Computed properties of Nb4SSe7 (P3m1)

Nb4SSe7 was built from W4SSe7 (P3m1; itself made from WSe2 by substitution) by replacing W by Nb.

How was it computed?
We optimised the atoms and lattice with plane-wave PBE+D3(BJ) in VASP, keeping the symmetry.

Computing times, on virtual CPUs of a shared server
Method | k-points | One run
PBE+D3(BJ) (VASP) | 10×10×1 | 2.3 min on 2 CPUs
One run is the wall time to compute the 12-atom cell from scratch, at fixed geometry with those k-points, plus any analysis of its bands, orbitals and charges, which differs between methods.

The density of states is a broadened average over interpolated bands, and can be 20% or more from the value at the Fermi level itself. The orbitals' densities at the program's own Fermi level add up to more than the PBE+D3(BJ) density of states. Two such values in three are over 10% too low, and some by half. The formation energy's elemental references include the S8 molecule.

Where are the atoms?
The crystal is trigonal (P3m1). Its primitive cell in POSCAR format:
Nb4SSe7
1.0
3.4102 0 0
-1.7051 2.9533 0
0 0 24.9248
S Se Nb
1 7 4
Direct
0 0 0.06
0.6667 0.3333 0.441
0 0 0.1885
0.6667 0.3333 0.3058
0.6667 0.3333 0.9457
0 0 0.6933
0.6667 0.3333 0.8105
0 0 0.5581
0 0 0.3734
0.6667 0.3333 0.1198
0 0 0.8783
0.6667 0.3333 0.6257

What does the calculation predict?
Property | PBE+D3(BJ)
Formation energy (eV/atom) | −0.885
Volume per atom (Å³) | 20.92
Density of states within 0.4 eV of E_F (states/eV per atom) | 0.71

It has no band gap in PBE+D3(BJ), and the states at the Fermi level are mainly Nb d. The tight-binding model GFN1-xTB disagrees on the volume per atom, giving 17.48 Å³. Local-orbital optB88-vdW in the program CP2K disagrees on the volume per atom, giving 22.83 Å³.